Computed properties of Ti2Nb2MoCo3 (P4/mmm)

Ti2Nb2MoCo3 was derived from Ti4MoCo3 (P4/mmm) by making a 4 + 4 superlattice of Ti and Nb (001) planes.

We optimised the atoms and lattice with plane-wave PBEsol in VASP, keeping the symmetry. We then ran r2SCAN (VASP) on the result. For comparison we relaxed it with the machine-learned potential PET-OMat-S.

Computing times, on virtual CPUs of a shared Intel Xeon server
Method | k-points | One run
PBEsol (VASP) | 11×11×2 | 7.1 min on 16 CPUs
r2SCAN (VASP) | 11×11×2 | 18 min on 16 CPUs
PET-OMat-S | n/a | under 1 s on 1 CPU
One run is the wall time to compute the 16-atom cell from scratch, at fixed geometry with those k-points, plus any analysis of its bands, orbitals and charges, which differs between methods.

The density of states is a broadened average over interpolated bands, and can be 20% or more from the value at the Fermi level itself. The spins were started parallel, and another order may lie lower.

The crystal is tetragonal (P4/mmm). Its primitive cell in POSCAR format:
Ti2Nb2MoCo3
1.0
3.0669 0 0
0 3.0669 0
0 0 23.7508
Nb Ti Co Mo
4 4 6 2
Direct
0 0 0.0596
0 0 0.4404
0 0 0.1867
0 0 0.3133
0 0 0.5711
0 0 0.9289
0 0 0.6907
0 0 0.8093
0.5 0.5 0.25
0.5 0.5 0.75
0.5 0.5 0.1243
0.5 0.5 0.6348
0.5 0.5 0.3757
0.5 0.5 0.8652
0.5 0.5 0.9931
0.5 0.5 0.5069

Formation energy (eV/atom): PBEsol gives −0.187, PET-OMat-S gives −0.175
Spin moment per atom (μB): PBEsol gives 0.24, r2SCAN gives 0.44
Volume per atom (Å³): PBEsol gives 13.96, PET-OMat-S gives 14.62
Bulk modulus (GPa): PET-OMat-S gives 168
Density of states within 0.4 eV of E_F (states/eV per atom): PBEsol gives 1.03, r2SCAN gives 0.63

It has no band gap in PBEsol.

At 0 K, PET-OMat-S finds no imaginary vibration in a supercell of 64 atoms.